Computed properties of SbFeO3 (Pnma)

SbFeO3 was modelled from BiInO3 (Pnma) by replacing Bi by Sb, then replacing In by Fe.

Structure relaxed by r2SCAN in the program VASP. Relaxed separately: PBEsol (VASP) and the machine-learned potential PET-OMat-S.

Computing times, on virtual CPUs of a shared Intel Xeon server
Method | k-points | One run
r2SCAN (VASP) | 6×4×6 | 6.8 min on 16 CPUs
PBEsol (VASP) | 6×4×6 | 3.8 min on 8 CPUs
HSE06 (VASP) | 3×3×4 | 73 min on 16 CPUs
PET-OMat-S | n/a | 1.1 s on 1 CPU
One run is the wall time to compute the 20-atom cell from scratch, at fixed geometry with those k-points, plus any analysis of its bands, orbitals and charges, which differs between methods.

r2SCAN tends to overstate a metal's moments. r2SCAN often misses the gap of magnetic compounds like this one. Optical values are for the mean permittivity over polarisations, from direct transitions, broadened by 0.1 eV or more, and lack excitons, local fields and phonons. They have a k-mesh of their own (8×6×8), which can leave them a few per cent off. Where d or f shells are partly filled, semilocal DFT can put their empty levels several eV too low, or make an insulator a metal, and the spectrum is then far off. Bulk SbFeO3 was computed with parallel spins. At its relaxed geometry under PBEsol, the lower of two antiparallel starts ends about 105 meV per magnetic atom lower, so the moment, gap and stability given are not the ground state's. That test may not hold for r2SCAN, which finds much larger moments.

The crystal is orthorhombic (Pnma). Its primitive cell in POSCAR format:
SbFeO3
1.0
0 0 5.7849
7.6582 0 0
0 5.312 0
O Fe Sb
12 4 4
Direct
0.4674 0.25 0.6338
0.5326 0.75 0.3662
0.0326 0.75 0.1338
0.9674 0.25 0.8662
0.1871 0.5556 0.6603
0.8129 0.4444 0.3397
0.3129 0.4444 0.1603
0.6871 0.5556 0.8397
0.6871 0.9444 0.8397
0.3129 0.0556 0.1603
0.8129 0.0556 0.3397
0.1871 0.9444 0.6603
0 0 0
0.5 0 0.5
0.5 0.5 0.5
0 0.5 0
0.029 0.25 0.4878
0.971 0.75 0.5122
0.471 0.75 0.9878
0.529 0.25 0.0122

Property | Method and value
Formation energy (eV/atom) | r2SCAN gives −1.367
Spin moment per atom (μB) | r2SCAN gives 1.00, PBEsol gives 0.61
Volume per atom (Å³) | r2SCAN gives 11.77, PET-OMat-S gives 12.08
Reflectance at 589 nm (%) | r2SCAN gives 19.1

It has no band gap in r2SCAN, and the states at the Fermi level are mainly Fe d and O p.

At 0 K, PET-OMat-S finds no imaginary vibration in a supercell of 80 atoms.